Relaxed structures: La2RhPtP2

Films of La2RhPtP2 with (11-20) faces were cut to different thicknesses. Each has the bulk's composition, and bare surfaces. The in-plane lattice was held at the bulk's, and all atoms relaxed.

La2RhPtP2 (P-6m2), relaxed in PBEsol:
{"group": "P-6m2", "cell": {"a": 4.135, "c": 8.213}, "sites": [["La", "2i", "2/3", "1/3", 0.2435], ["P", "1b", 0, 0, 0.5], ["P", "1c", "1/3", "2/3", 0], ["Pt", "1d", "1/3", "2/3", 0.5], ["Rh", "1a", 0, 0, 0]]}

La2RhPtP2 (P-6m2), relaxed in r2SCAN+D3(BJ):
{"group": "P-6m2", "cell": {"a": 4.156, "c": 8.258}, "sites": [["La", "2i", "2/3", "1/3", 0.2436], ["P", "1b", 0, 0, 0.5], ["P", "1c", "1/3", "2/3", 0], ["Pt", "1d", "1/3", "2/3", 0.5], ["Rh", "1a", 0, 0, 0]]}

The (11-20) surface of La2RhPtP2 (P-6m2), 4.1 Å film, relaxed in r2SCAN:
12
Lattice="8.3266 0 0 0 7.227 0 0 0 15.0676" pbc="T T F"
P 4.163 1.202 6.311
P 0 5.982 6.516
La 2.074 3.656 6.648
La 6.252 3.656 6.648
Rh 0 1.071 6.698
Pt 4.163 6.113 6.743
Pt 4.163 2.5 8.325
La 2.074 0.043 8.42
La 6.252 0.043 8.42
Rh 0 4.684 8.37
P 0 2.369 8.551
P 4.163 4.816 8.757

The (11-20) surface of La2RhPtP2 (P-6m2), 4.1 Å film, relaxed in PBEsol:
12
Lattice="8.2128 0 0 0 7.1624 0 0 0 15.0676" pbc="T T F"
P 4.106 1.018 6.279
P 0 6.064 6.371
La 1.97 3.632 6.637
La 6.243 3.632 6.637
Rh 0 1.195 6.776
Pt 4.106 5.944 6.866
Pt 4.106 2.363 8.202
Rh 0 4.776 8.292
La 1.97 0.051 8.431
La 6.243 0.051 8.431
P 0 2.483 8.697
P 4.106 4.6 8.788

The (11-20) surface of La2RhPtP2 (P-6m2), 4.1 Å film, relaxed in r2SCAN+D3(BJ):
12
Lattice="8.258 0 0 0 7.1986 0 0 0 15.0676" pbc="T T F"
P 4.129 1.183 6.302
P 0 5.978 6.494
La 2.053 3.635 6.63
La 6.205 3.635 6.63
Rh 0 1.093 6.707
Pt 4.129 6.072 6.745
Pt 4.129 2.473 8.322
La 2.053 0.036 8.438
La 6.205 0.036 8.438
Rh 0 4.692 8.361
P 0 2.379 8.573
P 4.129 4.782 8.765

The (11-20) surface of La2RhPtP2 (P-6m2), 6.2 Å film, relaxed in r2SCAN:
18
Lattice="8.3266 0 0 0 7.227 0 0 0 17.1352" pbc="T T F"
P 4.163 1.332 6.355
La 2.085 3.616 6.506
La 6.242 3.616 6.506
P 0 5.919 6.528
Rh 0 1.165 6.744
Pt 4.163 6.181 6.785
La 2.028 0.006 8.568
La 6.298 0.006 8.568
Pt 4.163 2.328 8.568
P 0 2.453 8.568
Rh 0 4.709 8.568
P 4.163 4.657 8.568
Rh 0 1.165 10.391
Pt 4.163 6.181 10.35
La 2.085 3.616 10.63
La 6.242 3.616 10.63
P 0 5.919 10.608
P 4.163 1.332 10.78

The (11-20) surface of La2RhPtP2 (P-6m2), 6.2 Å film, relaxed in PBEsol:
18
Lattice="8.2128 0 0 0 7.1624 0 0 0 17.1352" pbc="T T F"
P 4.106 1.308 6.369
La 2.049 3.576 6.537
La 6.164 3.576 6.537
P 0 5.891 6.528
Rh 0 1.152 6.742
Pt 4.106 6.115 6.789
La 1.993 0.007 8.568
La 6.22 0.007 8.568
Pt 4.106 2.288 8.568
P 0 2.445 8.568
P 4.106 4.611 8.568
Rh 0 4.705 8.568
Pt 4.106 6.115 10.346
Rh 0 1.152 10.393
La 2.049 3.576 10.598
La 6.164 3.576 10.598
P 0 5.891 10.607
P 4.106 1.308 10.766

The (11-20) surface of La2RhPtP2 (P-6m2), 6.2 Å film, relaxed in r2SCAN+D3(BJ):
18
Lattice="8.258 0 0 0 7.1986 0 0 0 17.1352" pbc="T T F"
P 4.129 1.319 6.348
La 2.065 3.602 6.496
La 6.193 3.602 6.496
P 0 5.902 6.519
Rh 0 1.174 6.738
Pt 4.129 6.144 6.778
La 2.012 0.005 8.568
La 6.246 0.005 8.568
Pt 4.129 2.307 8.568
P 0 2.452 8.568
P 4.129 4.63 8.568
Rh 0 4.703 8.568
Rh 0 1.174 10.397
Pt 4.129 6.144 10.357
La 2.065 3.602 10.639
La 6.193 3.602 10.639
P 0 5.902 10.617
P 4.129 1.319 10.787

The (11-20) surface of La2RhPtP2 (P-6m2), 8.3 Å film, relaxed in r2SCAN:
24
Lattice="8.3266 0 0 0 7.227 0 0 0 19.2028" pbc="T T F"
P 4.163 1.343 6.383
P 0 5.995 6.448
La 2.075 3.595 6.586
La 6.252 3.595 6.586
Rh 0 1.206 6.729
Pt 4.163 6.16 6.693
La 2.037 0.006 8.433
La 6.29 0.006 8.433
Rh 0 4.758 8.473
Pt 4.163 2.34 8.623
P 4.163 4.723 8.558
P 0 2.409 8.692
P 0 6.022 10.511
P 4.163 1.11 10.645
Pt 4.163 5.954 10.58
Rh 0 1.144 10.73
La 2.037 3.62 10.77
La 6.29 3.62 10.77
Pt 4.163 2.546 12.51
Rh 0 4.819 12.473
La 2.075 7.208 12.617
La 6.252 7.208 12.617
P 0 2.382 12.755
P 4.163 4.956 12.82

The (11-20) surface of La2RhPtP2 (P-6m2), 8.3 Å film, relaxed in PBEsol:
24
Lattice="8.2128 0 0 0 7.1624 0 0 0 19.2028" pbc="T T F"
P 4.106 1.319 6.399
P 0 5.957 6.46
La 2.041 3.557 6.618
La 6.171 3.557 6.618
Rh 0 1.185 6.745
Pt 4.106 6.101 6.707
La 2.009 0.005 8.456
La 6.204 0.005 8.456
Rh 0 4.738 8.474
Pt 4.106 2.314 8.619
P 4.106 4.681 8.567
P 0 2.395 8.694
P 0 5.976 10.508
P 4.106 1.099 10.636
Pt 4.106 5.895 10.583
Rh 0 1.157 10.729
La 2.009 3.586 10.747
La 6.204 3.586 10.747
Pt 4.106 2.519 12.495
Rh 0 4.766 12.458
La 2.041 7.138 12.585
La 6.171 7.138 12.585
P 0 2.376 12.743
P 4.106 4.9 12.804

The (11-20) surface of La2RhPtP2 (P-6m2), 8.3 Å film, relaxed in r2SCAN+D3(BJ):
24
Lattice="8.258 0 0 0 7.1986 0 0 0 19.2028" pbc="T T F"
P 4.129 1.332 6.38
P 0 5.976 6.445
La 2.055 3.58 6.577
La 6.203 3.58 6.577
Rh 0 1.212 6.722
Pt 4.129 6.124 6.688
La 2.021 0.005 8.44
La 6.237 0.005 8.44
Rh 0 4.747 8.476
Pt 4.129 2.326 8.622
P 4.129 4.702 8.559
P 0 2.403 8.691
P 0 6.002 10.512
P 4.129 1.102 10.643
Pt 4.129 5.925 10.58
Rh 0 1.148 10.726
La 2.021 3.605 10.763
La 6.237 3.605 10.763
Pt 4.129 2.525 12.515
Rh 0 4.812 12.481
La 2.055 7.18 12.626
La 6.203 7.18 12.626
P 0 2.377 12.758
P 4.129 4.931 12.823
